Computed properties of FeCo3Sn8 (P422)

FeCo3Sn8 was modelled from FeSn2 (I4/mcm) by replacing 75% of the Fe by Co in an ordered pattern.

Method
Structure relaxed by r2SCAN in our DFT code. Also run on that structure: BLYP (VASP). Relaxed separately: PBEsol (our DFT code) and the machine-learned potential PET-OMat-S.

Computing times, on virtual CPUs of a shared AMD EPYC server
Method | k-points | One run
r2SCAN (our DFT code) | 6×5×5 | 2 min on 1 CPU
PBEsol (our DFT code) | 6×5×5 | 57 s on 1 CPU
BLYP (VASP) | 6×5×5 | not given
r2SCAN (our DFT code, second run) | 6×5×5 | 63 s on 1 CPU
PET-OMat-S | n/a | under 1 s on 1 CPU
PBEsol+DMFT (w2dynamics) | 6×6×6 | not given
One run is the wall time to compute the 12-atom cell from scratch, at fixed geometry with those k-points, plus any analysis of its bands, orbitals and charges, which differs between methods. DMFT's k-points and times are for primitive cells, which can have fewer atoms, and one run covers its bands and all the iterations of its loop.

The properties listed below are for a state with no moment on Co or Fe. The density of states is a broadened average over interpolated bands, and can be 20% or more from the value at the Fermi level itself. A review of the runs doubts the formation energy, volume per atom and density of states from r2SCAN (our DFT code) and r2SCAN (our DFT code, second run), as a missing or small moment may come from starting with too little spin, or none.

Properties
Property | Method and value
Formation energy (eV/atom) | r2SCAN gives 0.169, PBEsol gives −0.109, PET-OMat-S gives −0.039
Volume per atom (Å³) | r2SCAN gives 18.03, PBEsol gives 17.74, PET-OMat-S gives 18.74
Bulk modulus (GPa) | PBEsol gives 120, PET-OMat-S gives 83
Density of states within 0.4 eV of E_F (states/eV per atom) | r2SCAN gives 0.64, PBEsol gives 0.70, BLYP gives 0.70
Shear modulus (GPa) | PBEsol gives 66, PET-OMat-S gives 49
Debye temperature from elasticity (K) | PBEsol gives 340, PET-OMat-S gives 295

It has no band gap in r2SCAN, and the states at the Fermi level are mainly Co d and Fe d. Dynamical mean-field theory (PBEsol+DMFT in w2dynamics; U = 7.3 eV and J = 0.88 eV on Co d; U = 6.6 eV and J = 0.82 eV on Fe d) describes the paramagnet at 600 K. Such results depend on U and J. The paramagnet is a Fermi liquid. It has a mass enhancement of 1.5 and no large unscreened d moment.

Stability
At 0 K, r2SCAN finds no imaginary vibration at the zone centre. In r2SCAN it is unstable against its elements.

Structure
data_FeCo3Sn8
_symmetry_space_group_name_H-M 'P422'
_symmetry_Int_Tables_number 89
_cell_length_a 6.302
_cell_length_b 6.302
_cell_length_c 5.448
_cell_angle_alpha 90
_cell_angle_beta 90
_cell_angle_gamma 90
loop_
_atom_site_label
_atom_site_fract_x
_atom_site_fract_y
_atom_site_fract_z
Co1 0 0 0.5
Co2 0.5 0.5 0
Co3 0 0 0
Fe1 0.5 0.5 0.5
Sn1 0.3337 0.1683 0.2509